Relaxed structures: Mn2CrO4

In Mn2CrO4, every Mn atom was replaced by Fe or Cu. Each began in the structure of Mn2CrO4, and the atoms and the lattice relaxed within its symmetry.

Mn2CrO4 (C2/c), spin-polarized, relaxed in vdW-DF-cx (SIESTA):
{"group": "C2/c", "cell": {"a": 8.215, "b": 8.252, "c": 5.974, "beta": 132.79}, "sites": [["Cr", "4b", 0, 0.5, 0], ["Mn", "4d", 0.25, 0.25, 0.5], ["Mn", "4e", 0, 0.1198, 0.75], ["O", "8f", 0.0185, 0.2612, 0.5022], ["O", "8f", 0.2192, 0.4863, 0.4539]]}

Fe2CrO4 (Imma), spin-polarized, relaxed in PBEsol (VASP):
{"group": "Imma", "cell": {"a": 5.701, "b": 5.919, "c": 8.318}, "sites": [["Cr", "4b", 0, 0, 0.5], ["Fe", "4d", 0.25, 0.25, 0.75], ["Fe", "4e", 0, 0.25, 0.1353], ["O", "8h", 0, 0.0077, 0.7359], ["O", "8i", 0.2304, 0.25, 0.5048]]}

Fe2CrO4 (started in Imma), spin-polarized, relaxed in vdW-DF-cx (SIESTA):
{"group": "C2/c", "cell": {"a": 8.254, "b": 8.365, "c": 5.729, "beta": 133.94}, "sites": [["Cr", "4c", 0.25, 0.25, 0], ["Fe", "4b", 0, 0.5, 0], ["Fe", "4e", 0, 0.1153, 0.25], ["O", "8f", 0, 0.2553, 0.52], ["O", "8f", 0.2426, 0.4854, 0.9926]]}

Cu2CrO4 (started in C2/c), spin-polarized, relaxed in PBEsol (VASP) (doubtful):
{"group": "Imma", "cell": {"a": 5.753, "b": 5.845, "c": 8.289}, "sites": [["Cr", "4c", 0.25, 0.25, 0.25], ["Cu", "4b", 0, 0, 0.5], ["Cu", "4e", 0, 0.25, 0.8786], ["O", "8h", 0, 0.0312, 0.2478], ["O", "8i", 0.2343, 0.25, 0.4765]]}

Cu2CrO4 (C2/c), spin-polarized, relaxed in vdW-DF-cx (SIESTA) (doubtful):
{"group": "C2/c", "cell": {"a": 8.062, "b": 8.785, "c": 5.663, "beta": 134.59}, "sites": [["Cr", "4b", 0, 0.5, 0], ["Cu", "4d", 0.25, 0.25, 0.5], ["Cu", "4e", 0, 0.1398, 0.75], ["O", "8f", 0.0001, 0.2818, 0.0211], ["O", "8f", 0.2196, 0.4883, 0.9695]]}

Fe2CrO4 (C2/c), held on the lattice of Mn2CrO4, spin-polarized, relaxed in r2SCAN (VASP):
{"group": "C2/c", "cell": {"a": 8.263, "b": 8.329, "c": 6.004, "beta": 132.68}, "sites": [["Cr", "4b", 0, 0.5, 0], ["Fe", "4d", 0.25, 0.25, 0.5], ["Fe", "4e", 0, 0.1275, 0.75], ["O", "8f", 0.0039, 0.2594, 0.0188], ["O", "8f", 0.2251, 0.4966, 0.4642]]}

Fe2CrO4 (C2/c), held on the lattice of Mn2CrO4, spin-polarized, relaxed in PBEsol (VASP):
{"group": "C2/c", "cell": {"a": 8.183, "b": 8.216, "c": 5.957, "beta": 132.81}, "sites": [["Cr", "4b", 0, 0.5, 0], ["Fe", "4d", 0.25, 0.25, 0.5], ["Fe", "4e", 0, 0.1302, 0.75], ["O", "8f", 0.0029, 0.2602, 0.0136], ["O", "8f", 0.2249, 0.4977, 0.4649]]}

Fe2CrO4 (C2/c), held on the lattice of Mn2CrO4, spin-polarized, relaxed in vdW-DF-cx (SIESTA):
{"group": "C2/c", "cell": {"a": 8.212, "b": 8.255, "c": 5.973, "beta": 132.78}, "sites": [["Cr", "4b", 0, 0.5, 0], ["Fe", "4d", 0.25, 0.25, 0.5], ["Fe", "4e", 0, 0.1303, 0.75], ["O", "8f", 0.0046, 0.2604, 0.0161], ["O", "8f", 0.2243, 0.4977, 0.464]]}
